YTiCu2 (P4/mmm)

This crystal was derived from YTiRu2 (P4/mmm) by replacing Ru by Cu.

Method
Our DFT code relaxed the cell in r2SCAN, with our DFT code's soft PAW datasets, plane waves to 500 eV, Gaussian smearing of 0.1 eV. A copy was also relaxed with the hybrid HSE06 (our DFT code).

Computing times, on virtual CPUs of a shared AMD EPYC server
Method | k-points | One run
r2SCAN (our DFT code) | 12×12×6 | 58 s on 1 CPU
HSE12s (our DFT code) | 10×10×5 | 44 s on 6 CPUs
HSE06 (our DFT code) | 10×10×5 | 42 s on 6 CPUs
PBEsol+DMFT (w2dynamics) | 16×16×8 | not given
One run is the wall time to compute the 4-atom cell from scratch, at fixed geometry with those k-points, plus any analysis of its bands, orbitals and charges, which differs between methods. DMFT's k-points and times are for primitive cells, which can have fewer atoms, and one run covers its bands and all the iterations of its loop.

A machine-learned potential finds that this structure, once disturbed, distorts and gains at least 14 meV per atom. r2SCAN tends to overstate a metal's moments. The plasma energy is the unscreened one, from the bands' slopes on the Fermi surface, which was sampled on a fine grid of its own, and not on the k-mesh. It is not the plasmon's energy, which is shifted by transitions between bands. Among metals that have been measured, Drude fits to optical data mostly come within 10% of such values for simple and noble metals. They are up to about 40% lower for transition metals and their compounds, and lower still for strongly correlated ones. The mean over directions is a root mean square. HSE06 tends to make a metal's bands too wide and its moments too large, so a GGA is often nearer to measurement. The spins were started parallel, and another order may lie lower.

Properties
Property | Method and value
Formation energy (eV/atom) | r2SCAN gives −0.105
Spin moment per atom (μB) | r2SCAN gives 0.19, HSE06 gives 0.36
Volume per atom (Å³) | r2SCAN gives 17.28
Drude plasma energy (mean over directions), in eV | r2SCAN gives 4.11

It has no band gap in r2SCAN, and the states at the Fermi level are mainly Ti d and Y d. It has none in HSE12s or HSE06 either. All-electron LDA in the program FLEUR disagrees on the spin moment per atom, giving 0.00 μB. Dynamical mean-field theory (PBEsol+DMFT in w2dynamics; U = 3.7 eV and J = 0.57 eV on Ti d) describes the paramagnet at 600 K. Such results depend on U and J. The paramagnet is a Fermi liquid. It has a mass enhancement of 1.2 and no large unscreened d moment.

Stability
At 0 K, PBEsol in our DFT code finds no imaginary vibration at the zone centre, though the machine-learned potential PET-OMat-S finds it unstable, with imaginary vibration in a supercell of 16 atoms (down to 49i cm⁻¹).

Structure
data_YTiCu2
_symmetry_space_group_name_H-M 'P4/mmm'
_symmetry_Int_Tables_number 123
_cell_length_a 3.233
_cell_length_b 3.233
_cell_length_c 6.615
_cell_angle_alpha 90
_cell_angle_beta 90
_cell_angle_gamma 90
loop_
_atom_site_label
_atom_site_fract_x
_atom_site_fract_y
_atom_site_fract_z
Ti1 0 0 0.5
Y1 0 0 0
Cu1 0.5 0.5 0.2996